Computed properties of CsK3Cl2I2 (I4/mmm)

This crystal was derived from Tl2ClBr (P4/mmm; itself made from TlBr by substitution) by replacing Br by I, then replacing Tl by K, then replacing 25% of the K by Cs in an ordered pattern.

How was it computed?
The DFT code relaxed the cell in PBEsol, with the DFT code's soft PAW datasets, plane waves to 420 eV, Gaussian smearing of 0.02 eV. A copy was also relaxed with the machine-learned potential PET-OMAD-S and r2SCAN.

Computing times, on virtual CPUs of a shared Intel Xeon (Granite Rapids) server
Method | k-points | One run
PBEsol | 4×4×4 | 50 s on 1 CPU
r2SCAN | 4×4×4 | 39 s on 1 CPU
PET-OMAD-S | n/a | under 1 s on 1 CPU
One run is the wall time to compute the 8-atom cell from scratch, at fixed geometry with those k-points, plus any analysis of its bands, orbitals and charges, which differs between methods.

A machine-learned potential finds that this structure, once disturbed, distorts and gains at least 5 meV per atom. Spin-orbit coupling is left out of the properties listed below, though the crystal holds I. The formation energy's elemental references include the I2 molecule.

What does the calculation predict?
Property | Method and value
Band gap (eV) | PBEsol gives 4.24, r2SCAN gives 4.89
Formation energy (eV/atom) | PBEsol gives −1.775, PET-OMAD-S gives −1.750, r2SCAN gives −1.984
Volume per atom (Å³) | PBEsol gives 40.53, PET-OMAD-S gives 40.33, r2SCAN gives 42.05
Bulk modulus (GPa) | PBEsol gives 13, PET-OMAD-S gives 15

In PBEsol the gap is direct in this ordered cell; the valence edge is mainly I p.

What is known of its stability?
At 0 K, PBEsol finds it unstable, with imaginary vibration at the zone centre (down to 50i cm⁻¹).

Where are the atoms?
{"space_group": "I4/mmm (No. 139)", "abc_angstrom": [6.811, 6.811, 13.979], "angles": [90, 90, 90], "sites": [["Cl", "4c", 0, 0.5, 0], ["I", "4e", 0, 0, 0.2617], ["Cs", "2a", 0, 0, 0], ["K", "2b", 0, 0, 0.5], ["K", "4d", 0, 0.5, 0.25]]}